Relaxed structures: Mo4Se3Te5

A uniaxial stress strained Mo4Se3Te5 along [010]. Positive strain is tensile. Indices refer to the conventional cell of the ordered crystal (Pm). The atoms and the rest of the lattice relaxed, so that the only stress is the imposed one.

Mo4Se3Te5 (Pm), +1% uniaxial strain along [010], relaxed in rVV10:
{"group": "Pm", "cell": {"a": 6.252, "b": 3.499, "c": 13.627, "beta": 91.78}, "sites": [["Mo", "1a", 0.2075, 0, 0.0139], ["Mo", "1a", 0.6611, 0, 0.4872], ["Mo", "1b", 0.3046, 0.5, 0.5034], ["Mo", "1b", 0.8241, 0.5, 0.0018], ["Se", "1a", 0.6044, 0, 0.1061], ["Se", "1b", 0.1061, 0.5, 0.1421], ["Se", "1b", 0.4323, 0.5, 0.9098], ["Te", "1a", 0.0488, 0, 0.385], ["Te", "1a", 0.4152, 0, 0.6518], ["Te", "1a", 0.9274, 0, 0.8552], ["Te", "1b", 0.5518, 0.5, 0.3395], ["Te", "1b", 0.9167, 0.5, 0.6041]]}

Mo4Se3Te5 (Pm), +2% uniaxial strain along [010], relaxed in rVV10:
{"group": "Pm", "cell": {"a": 6.242, "b": 3.534, "c": 13.53, "beta": 91.56}, "sites": [["Mo", "1a", 0.2034, 0, 0.014], ["Mo", "1a", 0.6647, 0, 0.4872], ["Mo", "1b", 0.309, 0.5, 0.5038], ["Mo", "1b", 0.8205, 0.5, 0.0014], ["Se", "1a", 0.5999, 0, 0.1058], ["Se", "1b", 0.1016, 0.5, 0.1426], ["Se", "1b", 0.4283, 0.5, 0.9096], ["Te", "1a", 0.0551, 0, 0.3854], ["Te", "1a", 0.4171, 0, 0.6527], ["Te", "1a", 0.9242, 0, 0.8544], ["Te", "1b", 0.5576, 0.5, 0.339], ["Te", "1b", 0.9185, 0.5, 0.604]]}

Mo4Se3Te5 (Pm), +3% uniaxial strain along [010], relaxed in rVV10:
{"group": "Pm", "cell": {"a": 6.238, "b": 3.568, "c": 13.419, "beta": 91.01}, "sites": [["Mo", "1a", 0.2023, 0, 0.0138], ["Mo", "1a", 0.6649, 0, 0.4872], ["Mo", "1b", 0.3097, 0.5, 0.5042], ["Mo", "1b", 0.8212, 0.5, 0.0012], ["Se", "1a", 0.5985, 0, 0.1053], ["Se", "1b", 0.1003, 0.5, 0.1432], ["Se", "1b", 0.4279, 0.5, 0.9096], ["Te", "1a", 0.059, 0, 0.3856], ["Te", "1a", 0.4139, 0, 0.6538], ["Te", "1a", 0.9243, 0, 0.8537], ["Te", "1b", 0.5622, 0.5, 0.3383], ["Te", "1b", 0.9157, 0.5, 0.6041]]}

Mo4Se3Te5 (Pm), +3% uniaxial strain along [010], other dimensions held, relaxed in rVV10:
{"group": "Pm", "cell": {"a": 6.26, "b": 3.568, "c": 13.719, "beta": 91.93}, "sites": [["Mo", "1a", 0.2002, 0, 0.0145], ["Mo", "1a", 0.6672, 0, 0.4867], ["Mo", "1b", 0.3121, 0.5, 0.5032], ["Mo", "1b", 0.8181, 0.5, 0.0017], ["Se", "1a", 0.5995, 0, 0.1046], ["Se", "1b", 0.1016, 0.5, 0.1409], ["Se", "1b", 0.4232, 0.5, 0.9119], ["Te", "1a", 0.0572, 0, 0.3867], ["Te", "1a", 0.4208, 0, 0.6496], ["Te", "1a", 0.9189, 0, 0.8571], ["Te", "1b", 0.5591, 0.5, 0.3409], ["Te", "1b", 0.9221, 0.5, 0.6022]]}
